Relaxed structures: SrGaSi

In SrGaSi, every Sr atom was replaced by Ca, Ba or La. Each began in the structure of SrGaSi, and the atoms and the lattice relaxed within its symmetry.

SrGaSi (Pmmm), relaxed in PBEsol (our DFT code):
{"group": "Pmmm", "cell": {"a": 4.161, "b": 4.648, "c": 7.196}, "sites": [["Ga", "2r", 0, 0.5, 0.3306], ["Si", "2t", 0.5, 0.5, 0.1629], ["Sr", "1a", 0, 0, 0], ["Sr", "1d", 0.5, 0, 0.5]]}

SrGaSi (Pmmm), relaxed in optPBE-vdW (VASP):
{"group": "Pmmm", "cell": {"a": 4.232, "b": 4.732, "c": 7.314}, "sites": [["Ga", "2r", 0, 0.5, 0.3302], ["Si", "2t", 0.5, 0.5, 0.1622], ["Sr", "1a", 0, 0, 0], ["Sr", "1d", 0.5, 0, 0.5]]}

SrGaSi (Pmmm), relaxed in r2SCAN+SOC (our DFT code):
{"group": "Pmmm", "cell": {"a": 4.177, "b": 4.748, "c": 7.227}, "sites": [["Ga", "2r", 0, 0.5, 0.3305], ["Si", "2t", 0.5, 0.5, 0.1627], ["Sr", "1a", 0, 0, 0], ["Sr", "1d", 0.5, 0, 0.5]]}

SrGaSi (Pmmm), relaxed in HSE06 (our DFT code):
{"group": "Pmmm", "cell": {"a": 4.192, "b": 4.77, "c": 7.212}, "sites": [["Ga", "2r", 0, 0.5, 0.3298], ["Si", "2t", 0.5, 0.5, 0.1626], ["Sr", "1a", 0, 0, 0], ["Sr", "1d", 0.5, 0, 0.5]]}

SrGaSi (Pmmm), relaxed in HSE12+SOC (our DFT code):
{"group": "Pmmm", "cell": {"a": 4.186, "b": 4.77, "c": 7.202}, "sites": [["Ga", "2r", 0, 0.5, 0.3298], ["Si", "2t", 0.5, 0.5, 0.1626], ["Sr", "1a", 0, 0, 0], ["Sr", "1d", 0.5, 0, 0.5]]}

SrGaSi (Pmmm), relaxed in optB88-vdW (CP2K):
{"group": "Pmmm", "cell": {"a": 4.226, "b": 4.706, "c": 7.296}, "sites": [["Ga", "2r", 0, 0.5, 0.3298], ["Si", "2t", 0.5, 0.5, 0.1617], ["Sr", "1a", 0, 0, 0], ["Sr", "1d", 0.5, 0, 0.5]]}

CaGaSi (Pmmm), unstable to distortion according to a learned potential, relaxed in r2SCAN (our DFT code):
{"group": "Pmmm", "cell": {"a": 4.104, "b": 4.406, "c": 7.111}, "sites": [["Ca", "1a", 0, 0, 0], ["Ca", "1d", 0.5, 0, 0.5], ["Ga", "2r", 0, 0.5, 0.3308], ["Si", "2t", 0.5, 0.5, 0.163]]}

CaGaSi (Pmmm), unstable to distortion according to a learned potential, relaxed in PBEsol (our DFT code):
{"group": "Pmmm", "cell": {"a": 4.095, "b": 4.301, "c": 7.101}, "sites": [["Ca", "1a", 0, 0, 0], ["Ca", "1d", 0.5, 0, 0.5], ["Ga", "2r", 0, 0.5, 0.3309], ["Si", "2t", 0.5, 0.5, 0.1632]]}

CaGaSi (Pmmm), unstable to distortion according to a learned potential, relaxed in optPBE-vdW (VASP):
{"group": "Pmmm", "cell": {"a": 4.149, "b": 4.396, "c": 7.184}, "sites": [["Ca", "1a", 0, 0, 0], ["Ca", "1d", 0.5, 0, 0.5], ["Ga", "2r", 0, 0.5, 0.3305], ["Si", "2t", 0.5, 0.5, 0.1626]]}

CaGaSi (Pmmm), unstable to distortion according to a learned potential, relaxed in r2SCAN+SOC (our DFT code):
{"group": "Pmmm", "cell": {"a": 4.103, "b": 4.405, "c": 7.112}, "sites": [["Ca", "1a", 0, 0, 0], ["Ca", "1d", 0.5, 0, 0.5], ["Ga", "2r", 0, 0.5, 0.3308], ["Si", "2t", 0.5, 0.5, 0.163]]}

CaGaSi (Pmmm), unstable to distortion according to a learned potential, relaxed in HSE06 (our DFT code):
{"group": "Pmmm", "cell": {"a": 4.126, "b": 4.435, "c": 7.11}, "sites": [["Ca", "1a", 0, 0, 0], ["Ca", "1d", 0.5, 0, 0.5], ["Ga", "2r", 0, 0.5, 0.3299], ["Si", "2t", 0.5, 0.5, 0.1629]]}

CaGaSi (Pmmm), unstable to distortion according to a learned potential, relaxed in HSE12+SOC (our DFT code):
{"group": "Pmmm", "cell": {"a": 4.121, "b": 4.449, "c": 7.091}, "sites": [["Ca", "1a", 0, 0, 0], ["Ca", "1d", 0.5, 0, 0.5], ["Ga", "2r", 0, 0.5, 0.3299], ["Si", "2t", 0.5, 0.5, 0.1631]]}

BaGaSi (Pmmm), relaxed in r2SCAN (our DFT code):
{"group": "Pmmm", "cell": {"a": 4.238, "b": 5.168, "c": 7.321}, "sites": [["Ba", "1a", 0, 0, 0], ["Ba", "1d", 0.5, 0, 0.5], ["Ga", "2r", 0, 0.5, 0.3303], ["Si", "2t", 0.5, 0.5, 0.1623]]}

BaGaSi (Pmmm), relaxed in PBEsol (our DFT code):
{"group": "Pmmm", "cell": {"a": 4.214, "b": 5.048, "c": 7.274}, "sites": [["Ba", "1a", 0, 0, 0], ["Ba", "1d", 0.5, 0, 0.5], ["Ga", "2r", 0, 0.5, 0.3301], ["Si", "2t", 0.5, 0.5, 0.1625]]}

BaGaSi (Pmmm), relaxed in optPBE-vdW (VASP):
{"group": "Pmmm", "cell": {"a": 4.303, "b": 5.132, "c": 7.423}, "sites": [["Ba", "1a", 0, 0, 0], ["Ba", "1d", 0.5, 0, 0.5], ["Ga", "2r", 0, 0.5, 0.3297], ["Si", "2t", 0.5, 0.5, 0.1616]]}

BaGaSi (Pmmm), relaxed in r2SCAN+SOC (our DFT code):
{"group": "Pmmm", "cell": {"a": 4.238, "b": 5.167, "c": 7.319}, "sites": [["Ba", "1a", 0, 0, 0], ["Ba", "1d", 0.5, 0, 0.5], ["Ga", "2r", 0, 0.5, 0.3303], ["Si", "2t", 0.5, 0.5, 0.1623]]}

BaGaSi (Pmmm), relaxed in HSE06 (our DFT code):
{"group": "Pmmm", "cell": {"a": 4.25, "b": 5.159, "c": 7.315}, "sites": [["Ba", "1a", 0, 0, 0], ["Ba", "1d", 0.5, 0, 0.5], ["Ga", "2r", 0, 0.5, 0.3297], ["Si", "2t", 0.5, 0.5, 0.1622]]}

BaGaSi (Pmmm), relaxed in HSE12+SOC (our DFT code):
{"group": "Pmmm", "cell": {"a": 4.242, "b": 5.162, "c": 7.304}, "sites": [["Ba", "1a", 0, 0, 0], ["Ba", "1d", 0.5, 0, 0.5], ["Ga", "2r", 0, 0.5, 0.3299], ["Si", "2t", 0.5, 0.5, 0.1623]]}

BaGaSi (Pmmm), relaxed in optB88-vdW (CP2K):
{"group": "Pmmm", "cell": {"a": 4.301, "b": 5.12, "c": 7.412}, "sites": [["Ba", "1a", 0, 0, 0], ["Ba", "1d", 0.5, 0, 0.5], ["Ga", "2r", 0, 0.5, 0.3294], ["Si", "2t", 0.5, 0.5, 0.1611]]}

LaGaSi (Pmmm), relaxed in r2SCAN (our DFT code):
{"group": "Pmmm", "cell": {"a": 4.17, "b": 4.485, "c": 7.223}, "sites": [["Ga", "2r", 0, 0.5, 0.3316], ["La", "1a", 0, 0, 0], ["La", "1d", 0.5, 0, 0.5], ["Si", "2t", 0.5, 0.5, 0.1634]]}

LaGaSi (Pmmm), relaxed in PBEsol (our DFT code):
{"group": "Pmmm", "cell": {"a": 4.16, "b": 4.354, "c": 7.194}, "sites": [["Ga", "2r", 0, 0.5, 0.3318], ["La", "1a", 0, 0, 0], ["La", "1d", 0.5, 0, 0.5], ["Si", "2t", 0.5, 0.5, 0.1637]]}

LaGaSi (Pmmm), relaxed in optPBE-vdW (VASP):
{"group": "Pmmm", "cell": {"a": 4.22, "b": 4.453, "c": 7.295}, "sites": [["Ga", "2r", 0, 0.5, 0.3314], ["La", "1a", 0, 0, 0], ["La", "1d", 0.5, 0, 0.5], ["Si", "2t", 0.5, 0.5, 0.163]]}

LaGaSi (Pmmm), relaxed in r2SCAN+SOC (our DFT code):
{"group": "Pmmm", "cell": {"a": 4.17, "b": 4.484, "c": 7.221}, "sites": [["Ga", "2r", 0, 0.5, 0.3316], ["La", "1a", 0, 0, 0], ["La", "1d", 0.5, 0, 0.5], ["Si", "2t", 0.5, 0.5, 0.1635]]}

LaGaSi (Pmmm), relaxed in HSE06 (our DFT code):
{"group": "Pmmm", "cell": {"a": 4.187, "b": 4.436, "c": 7.212}, "sites": [["Ga", "2r", 0, 0.5, 0.3308], ["La", "1a", 0, 0, 0], ["La", "1d", 0.5, 0, 0.5], ["Si", "2t", 0.5, 0.5, 0.1631]]}

LaGaSi (Pmmm), relaxed in HSE12+SOC (our DFT code):
{"group": "Pmmm", "cell": {"a": 4.179, "b": 4.44, "c": 7.2}, "sites": [["Ga", "2r", 0, 0.5, 0.3307], ["La", "1a", 0, 0, 0], ["La", "1d", 0.5, 0, 0.5], ["Si", "2t", 0.5, 0.5, 0.1631]]}

CaGaSi (Pmmm), held on the lattice of SrGaSi, relaxed in r2SCAN (our DFT code):
{"group": "Pmmm", "cell": {"a": 4.177, "b": 4.746, "c": 7.229}, "sites": [["Ca", "1a", 0, 0, 0], ["Ca", "1d", 0.5, 0, 0.5], ["Ga", "2r", 0, 0.5, 0.3303], ["Si", "2t", 0.5, 0.5, 0.1626]]}

CaGaSi (Pmmm), held on the lattice of SrGaSi, relaxed in PBEsol (our DFT code):
{"group": "Pmmm", "cell": {"a": 4.161, "b": 4.648, "c": 7.196}, "sites": [["Ca", "1a", 0, 0, 0], ["Ca", "1d", 0.5, 0, 0.5], ["Ga", "2r", 0, 0.5, 0.3305], ["Si", "2t", 0.5, 0.5, 0.1629]]}

CaGaSi (Pmmm), held on the lattice of SrGaSi, relaxed in optPBE-vdW (VASP):
{"group": "Pmmm", "cell": {"a": 4.232, "b": 4.732, "c": 7.314}, "sites": [["Ca", "1a", 0, 0, 0], ["Ca", "1d", 0.5, 0, 0.5], ["Ga", "2r", 0, 0.5, 0.33], ["Si", "2t", 0.5, 0.5, 0.1621]]}

CaGaSi (Pmmm), held on the lattice of SrGaSi, relaxed in r2SCAN+SOC (our DFT code):
{"group": "Pmmm", "cell": {"a": 4.177, "b": 4.748, "c": 7.227}, "sites": [["Ca", "1a", 0, 0, 0], ["Ca", "1d", 0.5, 0, 0.5], ["Ga", "2r", 0, 0.5, 0.3303], ["Si", "2t", 0.5, 0.5, 0.1626]]}

CaGaSi (Pmmm), held on the lattice of SrGaSi, relaxed in HSE06 (our DFT code):
{"group": "Pmmm", "cell": {"a": 4.193, "b": 4.77, "c": 7.211}, "sites": [["Ca", "1a", 0, 0, 0], ["Ca", "1d", 0.5, 0, 0.5], ["Ga", "2r", 0, 0.5, 0.3295], ["Si", "2t", 0.5, 0.5, 0.1625]]}

CaGaSi (Pmmm), held on the lattice of SrGaSi, relaxed in HSE12+SOC (our DFT code):
{"group": "Pmmm", "cell": {"a": 4.186, "b": 4.77, "c": 7.202}, "sites": [["Ca", "1a", 0, 0, 0], ["Ca", "1d", 0.5, 0, 0.5], ["Ga", "2r", 0, 0.5, 0.3296], ["Si", "2t", 0.5, 0.5, 0.1625]]}
